Trigonal SnGe2Sb2S6 from first principles

SnGe2Sb2S6 was derived from SnGe2Sb2Te6 (R3m; itself made from Ge3Sb2Te6 by substitution) by replacing Te by S.

Method
We optimised the atoms and lattice with plane-wave r2SCAN+rVV10 in VASP, keeping the symmetry. For comparison we relaxed it with rev-vdW-DF2 (VASP).

Computing times, on virtual CPUs of a shared Intel Xeon server
Method | k-points | One run
r2SCAN+rVV10 (VASP) | 9×9×9 | 4.7 min on 16 CPUs
rev-vdW-DF2 (VASP) | 9×9×9 | 3.6 min on 16 CPUs
MS2 (VASP) | 9×9×9 | 26 min on 12 CPUs
One run is the wall time to compute the 11-atom cell from scratch, at fixed geometry with those k-points, plus any analysis of its bands, orbitals and charges, which differs between methods.

The formation energy's elemental references include the S8 molecule. The density of states is a broadened average over interpolated bands, and can be 20% or more from the value at the Fermi level itself. A review of the runs doubts the density of states, as the average over energy may be far from the value at the Fermi level itself, and can even change the other way.

Structure
{"space_group": "R3m (No. 160, hexagonal axes)", "abc_angstrom": [3.787, 3.787, 62.397], "angles": [90, 90, 120], "sites": [["Ge", "3a", 0, 0, 0.5422], ["Ge", "3a", 0, 0, 0.2645], ["Sn", "3a", 0, 0, 0.3516], ["Sb", "3a", 0, 0, 0.0898], ["Sb", "3a", 0, 0, 0.8158], ["S", "3a", 0, 0, 0.4532], ["S", "3a", 0, 0, 0.7326], ["S", "3a", 0, 0, 0.895], ["S", "3a", 0, 0, 0.9956], ["S", "3a", 0, 0, 0.1737], ["S", "3a", 0, 0, 0.6168]]}

Properties
Method | Formation energy (eV/atom) | Volume per atom (Å³) | Density of states within 0.4 eV of E_F (states/eV per atom)
r2SCAN+rVV10 | −0.278 | 23.49 | 0.14
rev-vdW-DF2 | −0.348 | 23.26 | 0.19

It has no band gap in r2SCAN+rVV10.